Computed properties of Ca3SSe2 (Immm)

This crystal was derived from Mg3SSe2 (Immm) by replacing Mg by Ca.

We optimised the atoms and lattice with plane-wave r2SCAN in our DFT code, keeping the symmetry. We then ran G0W0@r2SCAN (VASP) on the result.

Computing times, on virtual CPUs of a shared AMD EPYC server
Method | k-points | One run
r2SCAN (our DFT code) | 7×7×7 | 48 s on 1 CPU
r2SCAN-L (VASP) | 7×7×7 | not given
revM06 (VASP) | 4×4×4 | not given
HSE06 (our DFT code) | 4×4×4 | 64 s on 1 CPU
G0W0@r2SCAN (VASP) | 4×4×4 | not given
evGW0@PBEsol (VASP) | 4×4×4 | not given
G0W0+BSE (VASP) | 7×7×7 | not given
One run is the wall time to compute the 6-atom cell from scratch, at fixed geometry with those k-points, plus any analysis of its bands, orbitals and charges, which differs between methods. The time of a method with +BSE in its name includes its semilocal bands and screening, but not the run whose gap it borrows.

The G0W0@r2SCAN gap is rough, as its basis and k-mesh aren't fully converged. The formation energy's elemental references include the S8 molecule. For the thermal conductivity, force constants were fitted to randomly displaced supercells, with k-meshes of their own, for the phonons' Boltzmann equation with three-phonon, four-phonon and isotope scattering. The crystal is perfect, ordered and at its 0 K volume, and conduction and scattering by electrons are left out. With r2SCAN or PBEsol, half of about 90 measured crystals came within a fifth and nine in ten within a factor of 2, not counting the softest and most anharmonic, for which no value is given. A random alloy can conduct several times less than an ordered one, and tens of times less if its masses differ widely. A learned potential lacks long-range dipole forces, and is typically 10 to 25% from DFT.

{"space_group": "Immm (No. 71)", "abc_angstrom": [4.137, 5.862, 12.426], "angles": [90, 90, 90], "sites": [["Ca", "2a", 0, 0, 0], ["Ca", "4i", 0, 0, 0.3394], ["S", "2d", 0, 0.5, 0], ["Se", "4j", 0.5, 0, 0.1676]]}

At 0 K, r2SCAN finds no imaginary vibration at the zone centre.

Method | Band gap (eV) | Formation energy (eV/atom) | Volume per atom (Å³) | Mean lattice thermal conductivity at 300 K (W/(m K))
r2SCAN | 2.55 | −2.369 | 25.11 | 10.41
G0W0@r2SCAN | 3.91 | n/a | n/a | n/a

In r2SCAN the gap is indirect; the valence edge is mainly Se p; the conduction edge is mainly Ca d. The self-consistent evGW0@PBEsol in the program VASP gives a band gap of 3.85 eV. GLLB-SC in the program GPAW has no result, as it didn't converge within the allowed steps. Excitons were added by the Bethe-Salpeter equation (G0W0+BSE, in VASP), on r2SCAN bands moved rigidly to the gap of G0W0@r2SCAN. In tests, such excitons' binding energies lay 10 to 90% above those of published calculations. The ions are held still. In a polar crystal their screening weakens the real binding, at times severalfold if it is well under 1 eV. The equation's k-mesh and limited bands can put its refractive index 5% off, or 10% near the absorption edge. Too narrow a borrowed gap puts the excitons too low by as much, and an index too high. In G0W0+BSE, the lowest direct exciton's binding energy is 0.37 eV and the mean refractive index at 589 nm is 2.29. The binding energy counts from the smallest direct gap, and that exciton is dark or weak.